Relaxed structures: Hf2TeSH2Br2

In Hf2TeSH2Br2, every S atom was replaced by O or Se. Each began in the structure of Hf2TeSH2Br2, and the atoms and the lattice relaxed within its symmetry.

Hf2TeOH2Br2 (Pm), relaxed in rev-vdW-DF2 (VASP):
{"group": "Pm", "cell": {"a": 5.969, "b": 3.506, "c": 7.539, "beta": 102.9}, "sites": [["Br", "1a", 0.7461, 0, 0.2562], ["Br", "1b", 0.241, 0.5, 0.2797], ["H", "1a", 0.3522, 0, 0.0284], ["H", "1b", 0.8272, 0.5, 0.0081], ["Hf", "1a", 0.0145, 0, 0.9923], ["Hf", "1b", 0.4868, 0.5, 0.9984], ["O", "1b", 0.1336, 0.5, 0.8769], ["Te", "1a", 0.5854, 0, 0.7205]]}

Hf2TeOH2Br2 (Pm), relaxed in r2SCAN+D3(BJ) (VASP):
{"group": "Pm", "cell": {"a": 5.953, "b": 3.497, "c": 7.566, "beta": 102.92}, "sites": [["Br", "1a", 0.7456, 0, 0.2541], ["Br", "1b", 0.242, 0.5, 0.2781], ["H", "1a", 0.3516, 0, 0.0268], ["H", "1b", 0.8269, 0.5, 0.0082], ["Hf", "1a", 0.0148, 0, 0.9927], ["Hf", "1b", 0.4863, 0.5, 0.9978], ["O", "1b", 0.1338, 0.5, 0.8794], ["Te", "1a", 0.5859, 0, 0.7233]]}

Hf2TeSeH2Br2 (Pm), relaxed in rev-vdW-DF2 (VASP):
{"group": "Pm", "cell": {"a": 6.226, "b": 3.603, "c": 7.357, "beta": 106.33}, "sites": [["Br", "1a", 0.7642, 0, 0.2846], ["Br", "1b", 0.2585, 0.5, 0.2859], ["H", "1a", 0.3455, 0, 0.0276], ["H", "1b", 0.8371, 0.5, 0.0207], ["Hf", "1a", 0.0073, 0, 0.0139], ["Hf", "1b", 0.5034, 0.5, 0.0175], ["Se", "1b", 0.092, 0.5, 0.7727], ["Te", "1a", 0.5788, 0, 0.7375]]}

Hf2TeSeH2Br2 (Pm), relaxed in r2SCAN+D3(BJ) (VASP):
{"group": "Pm", "cell": {"a": 6.219, "b": 3.598, "c": 7.378, "beta": 106.3}, "sites": [["Br", "1a", 0.7633, 0, 0.2818], ["Br", "1b", 0.2582, 0.5, 0.2834], ["H", "1a", 0.3456, 0, 0.0278], ["H", "1b", 0.8371, 0.5, 0.0213], ["Hf", "1a", 0.0073, 0, 0.0133], ["Hf", "1b", 0.503, 0.5, 0.0164], ["Se", "1b", 0.0928, 0.5, 0.7763], ["Te", "1a", 0.5796, 0, 0.7401]]}
